Relaxed structures: AgCl

The amount of S in strained AgCl was varied, by putting it in place of one Cl atom in cells of 32, 16 and 8 atoms. In each cell the atoms and the lattice normal to the strained plane relaxed.

S substituting for Cl in AgCl (R-3m), under -3% of biaxial strain in the (111) plane, 6.25% S, relaxed in PBE (GPAW):
{"group": "R3", "cell": {"a": 15.379, "c": 10.232}, "sites": [["Ag", "3a", 0, 0, 0.002], ["Ag", "9b", 0.0038, 0.75, 0.9967], ["Ag", "9b", 0.0041, 0.2542, 0.9971], ["Ag", "9b", 0.0818, 0.9172, 0.6701], ["Ag", "9b", 0.1271, 0.0633, 0.3597], ["Ag", "9b", 0.1712, 0.8287, 0.3245], ["Cl", "9b", 0.0138, 0.5069, 0.4791], ["Cl", "9b", 0.0823, 0.1654, 0.1701], ["Cl", "9b", 0.0857, 0.6705, 0.1408], ["Cl", "9b", 0.0866, 0.4142, 0.1447], ["Cl", "9b", 0.1781, 0.0889, 0.8551], ["S", "3a", 0, 0, 0.5607]]}

S substituting for Cl in AgCl (R-3m), under -3% of biaxial strain in the (111) plane, 12.5% S, relaxed in PBE (GPAW):
16
Lattice="3.8449 6.6595 -0.059 7.6897 0 -0.059 0.0509 -4.4103 -6.6873" pbc="T T T"
Ag 7.692 -4.344 -6.739
Cl 3.764 0.137 -5.085
Cl 7.564 0.289 -5.076
Cl 5.751 -3.155 -5.009
Cl 1.847 -3.128 -5.017
Ag 3.823 -2.139 -3.355
Ag 5.751 1.16 -3.353
Ag 2.029 1.206 -3.279
Ag 3.835 4.106 -3.196
Cl 5.731 5.493 -1.756
Cl 9.67 5.462 -1.762
S 3.995 1.971 -1.703
Cl 7.768 2.229 -1.709
Ag 2.227 3.178 -0.21
Ag 3.82 0.045 -0.053
Ag 5.641 3.291 -0.127

S substituting for Cl in AgCl (R-3m), under -3% of biaxial strain in the (111) plane, 25% S, relaxed in PBE (GPAW):
{"group": "R-3m", "cell": {"a": 7.69, "c": 9.69}, "sites": [["Ag", "3a", 0, 0, 0], ["Ag", "9e", 0, 0.5, 0], ["Cl", "9d", 0, 0.5, 0.5], ["S", "3b", 0, 0, 0.5]]}
